Crystal record: Ge8Bi2AsP3 (Pm)

This crystal was derived from Sn4BiP2 (R-3m) by replacing 25% of the P by As in an ordered pattern, then replacing Sn by Ge.

Method
Our DFT code relaxed the cell in r2SCAN, with our DFT code's soft PAW datasets, plane waves to 500 eV, Gaussian smearing of 0.1 eV. That geometry also served for the hybrid HSE06 (our DFT code). A copy was also relaxed with PBEsol (our DFT code).

Computing times, on virtual CPUs of a shared AMD EPYC server
Method | k-points | One run
r2SCAN (our DFT code) | 8×5×3 | 3.5 min on 1 CPU
r2SCAN (VASP) | 8×5×3 | not given
PBEsol (our DFT code) | 8×5×3 | 2.2 min on 1 CPU
r2SCAN+rVV10 (our DFT code) | 8×5×3 | 67 s on 2 CPUs
HSEsol+SOC (our DFT code) | 8×5×3 | 10 min on 16 CPUs
HSE06 (our DFT code) | 8×5×3 | 1.9 min on 8 CPUs
One run is the wall time to compute the 14-atom cell from scratch, at fixed geometry with those k-points, plus any analysis of its bands, orbitals and charges, which differs between methods.

The formation energy's elemental references include orthorhombic P. HSE06 tends to make a metal's bands too wide and its moments too large, so a GGA is often nearer to measurement. The density of states is a broadened average over interpolated bands, and can be 20% or more from the value at the Fermi level itself. The k-mesh alone can make changes of about 3% in the density of states, so its trend here is hardly resolved.

Structure
The crystal is monoclinic (Pm). Its primitive cell in POSCAR format:
Ge8Bi2AsP3
1.0
3.8063 0 0
0 6.5844 0.0041
0 -2.1803 11.6324
As P Ge Bi
1 3 8 2
Direct
0.5 0.9376 0.3127
0 0.4377 0.3129
0 0.5664 0.6993
0.5 0.0646 0.6984
0 0.1517 0.4235
0.5 0.6288 0.4205
0.5 0.3637 0.5796
0 0.8597 0.5806
0 0.2689 0.814
0.5 0.7731 0.8136
0.5 0.2281 0.1677
0 0.716 0.1654
0 0.0028 0.007
0.5 0.5009 0.0049

Stability
At 0 K, the machine-learned potential MACE-MPA-0 finds no imaginary vibration in a supercell of 56 atoms. In r2SCAN it is unstable against its elements.

Properties
Property | Method and value
Formation energy (eV/atom) | r2SCAN gives 0.254, PBEsol gives 0.111
Volume per atom (Å³) | r2SCAN gives 20.83, PBEsol gives 20.16
Density of states within 0.4 eV of E_F (states/eV per atom) | r2SCAN gives 0.33, HSE06 gives 0.29, PBEsol gives 0.39

It has no band gap in r2SCAN. It has none in HSEsol+SOC or HSE06 either.